Relaxed structures: Mg4SSe3

In Mg4SSe3, every S atom was replaced by O or Te. Each began in the structure of Mg4SSe3, and the atoms and the lattice relaxed within its symmetry.

Mg4SSe3 (R3m), relaxed in PBE:
{"group": "R3m", "cell": {"a": 4.184, "c": 41.057}, "sites": [["Mg", "3a", 0, 0, 0.0027], ["Mg", "3a", 0, 0, 0.2509], ["Mg", "3a", 0, 0, 0.4991], ["Mg", "3a", 0, 0, 0.7472], ["S", "3a", 0, 0, 0.6871], ["Se", "3a", 0, 0, 0.1877], ["Se", "3a", 0, 0, 0.4359], ["Se", "3a", 0, 0, 0.9395]]}

Mg4OSe3 (R3m), unstable to distortion according to a learned potential, relaxed in PBE:
{"group": "R3m", "cell": {"a": 4.0, "c": 39.798}, "sites": [["Mg", "3a", 0, 0, 0.262], ["Mg", "3a", 0, 0, 0.5043], ["Mg", "3a", 0, 0, 0.7469], ["Mg", "3a", 0, 0, 0.9902], ["O", "3a", 0, 0, 0.3111], ["Se", "3a", 0, 0, 0.0546], ["Se", "3a", 0, 0, 0.5692], ["Se", "3a", 0, 0, 0.8118]]}
